Orthorhombic Mg3YLu2Ir2Au from first principles

Mg3YLu2Ir2Au was derived from Mg3Y3Ir2Au (P-62m) by replacing 66.7% of the Y by Lu in an ordered pattern.

Method
The geometry is from r2SCAN (VASP, 500 eV cutoff) under symmetry constraints. Values from PBEsol (VASP) and the machine-learned potential PET-MAD-S 1.6 follow a separate relaxation.

Computing times, on virtual CPUs of a shared Intel Xeon server
Method | k-points | One run
r2SCAN (VASP) | 5×5×8 | not given
r2SCAN (GPAW) | 5×5×8 | 5.2 min on 8 CPUs
PBEsol (VASP) | 5×5×8 | not given
r2SCAN-L (VASP) | 5×5×8 | not given
PET-MAD-S 1.6 | n/a | under 1 s on 1 CPU
One run is the wall time to compute the 9-atom cell from scratch, at fixed geometry with those k-points, plus any analysis of its bands, orbitals and charges, which differs between methods.

The density of states is a broadened average over interpolated bands, and can be 20% or more from the value at the Fermi level itself.

Structure
The crystal is orthorhombic (Amm2). Its primitive cell in extended XYZ format, in Å:
9
Lattice="7.2896 0.0176 0 -3.6296 6.2866 0 0 0 4.0041" pbc="T T T"
Mg -0.915 1.585 2.002
Mg 1.844 0.008 2.002
Mg 2.732 4.711 2.002
Y -2.108 3.652 0
Lu 4.252 0.012 0
Lu 1.524 2.628 0
Ir 3.621 2.084 2.002
Ir 0.045 4.21 2.002
Au -0.013 0.023 0

Stability
At 0 K, PET-MAD-S 1.6 finds no imaginary vibration in a supercell of 18 atoms.

Properties
Property | r2SCAN | PBEsol | PET-MAD-S 1.6
Formation energy (eV/atom) | −0.745 | −0.649 | −0.729
Volume per atom (Å³) | 20.42 | 20.03 | 20.23
Bulk modulus (GPa) | n/a | n/a | 92
Density of states within 0.4 eV of E_F (states/eV per atom) | 0.54 | 0.58 | n/a

It has no band gap in r2SCAN.